Relaxed structures: Rb2SnCl6

Hydrostatic pressure was applied to Rb2SnCl6. The atoms and the lattice relaxed at each pressure.

Rb2SnCl6 (Fm-3m), relaxed in SCAN (VASP):
{"group": "Fm-3m", "cell": {"a": 10.114}, "sites": [["Cl", "24e", 0, 0, 0.2413], ["Rb", "8c", 0.25, 0.25, 0.25], ["Sn", "4a", 0, 0, 0]]}

Rb2SnCl6 (Fm-3m), at 0.5 GPa, relaxed in r2SCAN (VASP):
{"group": "Fm-3m", "cell": {"a": 10.054}, "sites": [["Cl", "24e", 0, 0, 0.243], ["Rb", "8c", 0.25, 0.25, 0.25], ["Sn", "4a", 0, 0, 0]]}

Rb2SnCl6 (Fm-3m), at 0.5 GPa, relaxed in PBEsol (GPAW):
{"group": "Fm-3m", "cell": {"a": 9.959}, "sites": [["Cl", "24e", 0, 0, 0.2449], ["Rb", "8c", 0.25, 0.25, 0.25], ["Sn", "4a", 0, 0, 0]]}

Rb2SnCl6 (Fm-3m), at 1 GPa, relaxed in r2SCAN (VASP):
{"group": "Fm-3m", "cell": {"a": 9.969}, "sites": [["Cl", "24e", 0, 0, 0.2447], ["Rb", "8c", 0.25, 0.25, 0.25], ["Sn", "4a", 0, 0, 0]]}

Rb2SnCl6 (Fm-3m), at 1 GPa, relaxed in PBEsol (GPAW):
{"group": "Fm-3m", "cell": {"a": 9.868}, "sites": [["Cl", "24e", 0, 0, 0.2468], ["Rb", "8c", 0.25, 0.25, 0.25], ["Sn", "4a", 0, 0, 0]]}

Rb2SnCl6 (Fm-3m), at 1.5 GPa, relaxed in r2SCAN (VASP):
{"group": "Fm-3m", "cell": {"a": 9.897}, "sites": [["Cl", "24e", 0, 0, 0.2461], ["Rb", "8c", 0.25, 0.25, 0.25], ["Sn", "4a", 0, 0, 0]]}

Rb2SnCl6 (Fm-3m), at 1.5 GPa, relaxed in PBEsol (GPAW):
{"group": "Fm-3m", "cell": {"a": 9.795}, "sites": [["Cl", "24e", 0, 0, 0.2483], ["Rb", "8c", 0.25, 0.25, 0.25], ["Sn", "4a", 0, 0, 0]]}

Rb2SnCl6 (Fm-3m), at 2 GPa, relaxed in r2SCAN (VASP):
{"group": "Fm-3m", "cell": {"a": 9.834}, "sites": [["Cl", "24e", 0, 0, 0.2473], ["Rb", "8c", 0.25, 0.25, 0.25], ["Sn", "4a", 0, 0, 0]]}

Rb2SnCl6 (Fm-3m), at 2 GPa, relaxed in PBEsol (GPAW):
{"group": "Fm-3m", "cell": {"a": 9.731}, "sites": [["Cl", "24e", 0, 0, 0.2495], ["Rb", "8c", 0.25, 0.25, 0.25], ["Sn", "4a", 0, 0, 0]]}
